Crystal record: AuScTe2 (P4/mmm)

This crystal was built from AuGaTe2 (I4/mcm; itself made from InGaTe2 by substitution) by replacing Ga by Sc.

We optimised the atoms and lattice with plane-wave PBE in VASP, keeping the symmetry. For comparison we relaxed it with the machine-learned potential PET-MAD-S 1.6.

Computing times, on virtual CPUs of a shared server
Method | k-points | One run
PBE (VASP) | 8×8×8 | 3.1 min on 1 CPU
PET-MAD-S 1.6 | n/a | under 1 s on 1 CPU
One run is the wall time to compute the 8-atom cell from scratch, at fixed geometry with those k-points, plus any analysis of its bands, orbitals and charges, which differs between methods.

A machine-learned potential finds that this structure, once disturbed, distorts and gains at least 312 meV per atom. The density of states is a broadened average over interpolated bands, and can be 20% or more from the value at the Fermi level itself.

Property | PBE | PET-MAD-S 1.6
Formation energy (eV/atom) | −0.442 | −0.476
Volume per atom (Å³) | 23.19 | 23.07
Density of states within 0.4 eV of E_F (states/eV per atom) | 0.48 | n/a

It has no band gap in PBE, and the states at the Fermi level are mainly Te p and Sc d.

At 0 K, PET-MAD-S 1.6 finds it unstable, with imaginary vibration at the zone centre (down to 109i cm⁻¹).

{"space_group": "P4/mmm (No. 123)", "abc_angstrom": [4.925, 4.925, 3.825], "angles": [90, 90, 90], "sites": [["Sc", "1d", 0.5, 0.5, 0.5], ["Te", "2f", 0, 0.5, 0], ["Au", "1b", 0, 0, 0.5]]}